Fe6AlGa (Pmmn)

This crystal was built from Fe3Ga (Fm-3m) by making a 2 + 2 superlattice of Ga and Al (110) planes.

PBEsol: plane-wave DFT (our DFT code), gave the structure
HSE06: hybrid DFT (our DFT code), at the PBEsol geometry
r2SCAN+SOC: meta-GGA DFT (VASP), at the PBEsol geometry
PET-OMat-S: machine-learned potential, relaxed for itself

Computing times, on virtual CPUs of a shared AMD EPYC server
Method | k-points | One run
PBEsol (our DFT code) | 7×5×4 | 2.6 min on 1 CPU
r2SCAN (VASP) | 7×5×4 | not given
TASK (VASP) | 7×5×4 | not given
r2SCAN+SOC (VASP) | 7×5×4 | not given
HSE06 (our DFT code) | 7×5×4 | 3 min on 16 CPUs
PET-OMat-S | n/a | under 1 s on 1 CPU
PBEsol+DMFT (w2dynamics) | 8×6×4 | not given
One run is the wall time to compute the 16-atom cell from scratch, at fixed geometry with those k-points, plus any analysis of its bands, orbitals and charges, which differs between methods. DMFT's k-points and times are for primitive cells, which can have fewer atoms, and one run covers its bands and all the iterations of its loop.

HSE06 tends to make a metal's bands too wide and its moments too large, so a GGA is often nearer to measurement. The density of states is a broadened average over interpolated bands, and can be 20% or more from the value at the Fermi level itself. The spins were started parallel, and another order may lie lower. The k-mesh alone can make changes of about 3% in the density of states, so its trend here is hardly resolved. A review of the runs doubts the formation energy from HSE06 (our DFT code), as the result may owe much to the strain of another method's geometry.

The crystal is orthorhombic (Pmmn). Its primitive cell in extended XYZ format, in Å:
16
Lattice="4.0048 0 0 0 5.6596 0 0 0 8.0145" pbc="T T T"
Fe 0 0 0.013
Fe 0 0 3.996
Fe 2.002 2.83 1.991
Fe 2.002 2.83 6.022
Fe 2.002 1.412 8.013
Fe 2.002 1.415 4.007
Fe 0 4.242 2.005
Fe 0 4.245 6.011
Fe 2.002 4.247 8.013
Fe 2.002 4.245 4.007
Fe 0 1.418 2.005
Fe 0 1.415 6.011
Al 0 2.83 0.001
Al 2.002 0 2.003
Ga 0 2.83 4.008
Ga 2.002 0 6.01

At 0 K, PET-OMat-S finds no imaginary vibration in a supercell of 64 atoms.

Property | Method and value
Formation energy (eV/atom) | PBEsol gives −0.156, PET-OMat-S gives −0.136
Spin moment per atom (μB) | PBEsol gives 1.45, HSE06 gives 2.03, r2SCAN+SOC gives 1.77
Volume per atom (Å³) | PBEsol gives 11.35, PET-OMat-S gives 11.81
Bulk modulus (GPa) | PET-OMat-S gives 118
Density of states within 0.4 eV of E_F (states/eV per atom) | PBEsol gives 1.01, HSE06 gives 0.41, r2SCAN+SOC gives 0.75

It has no band gap in PBEsol, and the states at the Fermi level are mainly Fe d. It has none in HSE06 either. Dynamical mean-field theory (PBEsol+DMFT in w2dynamics; U = 6.6 eV and J = 0.82 eV on Fe d) describes the paramagnet at 600 K. Such results depend on U and J. The paramagnet is a bad metal, in which d electrons of Fe scatter too strongly to form quasiparticles, so it has no mass enhancement. It has unscreened d moments of up to 2.2 μB.